Relaxed structures: AgCuAl2

Films of AgCuAl2 with (110) faces were cut to different thicknesses. Each has the bulk's composition, and bare surfaces. The in-plane lattice was held at the bulk's, and all atoms relaxed.

AgCuAl2 (P4mm), relaxed in PBEsol (VASP):
{"group": "P4mm", "cell": {"a": 2.801, "c": 7.575}, "sites": [["Ag", "1a", 0, 0, 0.8866], ["Al", "1a", 0, 0, 0.3507], ["Al", "1b", 0.5, 0.5, 0.6239], ["Cu", "1b", 0.5, 0.5, 0.1388]]}

The (110) surface of AgCuAl2 (P4mm), 4.0 Å film, relaxed in PBEsol (VASP):
8
Lattice="7.5809 0 0 0 3.959 0 0 0 14.9839" pbc="T T F"
Al 4.828 1.979 6.421
Al 2.89 0 6.45
Ag 0.939 1.979 6.5
Cu 6.505 0 6.74
Cu 6.505 1.979 8.244
Ag 0.939 0 8.484
Al 2.89 1.979 8.534
Al 4.828 0 8.562

The (110) surface of AgCuAl2 (P4mm), 6.0 Å film, relaxed in PBEsol (VASP):
12
Lattice="7.5809 0 0 0 3.959 0 0 0 16.9679" pbc="T T F"
Al 2.879 0 6.312
Al 4.916 1.979 6.431
Ag 0.834 1.979 6.517
Cu 6.543 0 6.844
Ag 1.062 0 8.484
Al 4.73 0 8.484
Al 2.862 1.979 8.484
Cu 6.489 1.979 8.484
Cu 6.543 0 10.123
Ag 0.834 1.979 10.451
Al 4.916 1.979 10.537
Al 2.879 0 10.656

The (110) surface of AgCuAl2 (P4mm), 7.9 Å film, relaxed in PBEsol (VASP):
16
Lattice="7.5809 0 0 0 3.959 0 0 0 18.9518" pbc="T T F"
Al 2.883 0 6.361
Al 4.971 1.979 6.446
Ag 0.812 1.979 6.49
Cu 6.524 0 6.769
Al 2.833 1.979 8.418
Ag 0.94 0 8.487
Al 4.824 0 8.51
Cu 6.536 1.979 8.54
Cu 6.536 0 10.411
Al 4.824 1.979 10.441
Al 2.833 0 10.534
Ag 0.94 1.979 10.465
Cu 6.524 1.979 12.182
Ag 0.812 0 12.462
Al 4.971 0 12.506
Al 2.883 1.979 12.59

The (110) surface of AgCuAl2 (P4mm), 9.9 Å film, relaxed in PBEsol (VASP):
20
Lattice="7.5809 0 0 0 3.959 0 0 0 20.9358" pbc="T T F"
Al 2.926 0 6.373
Al 4.925 1.979 6.447
Ag 0.828 1.979 6.502
Cu 6.512 0 6.738
Al 2.859 1.979 8.421
Ag 0.922 0 8.489
Al 4.838 0 8.514
Cu 6.524 1.979 8.515
Al 2.839 0 10.468
Cu 6.53 0 10.468
Ag 0.885 1.979 10.468
Al 4.885 1.979 10.468
Ag 0.922 0 12.446
Al 4.838 0 12.422
Cu 6.524 1.979 12.421
Al 2.859 1.979 12.514
Cu 6.512 0 14.198
Ag 0.828 1.979 14.433
Al 4.925 1.979 14.489
Al 2.926 0 14.563
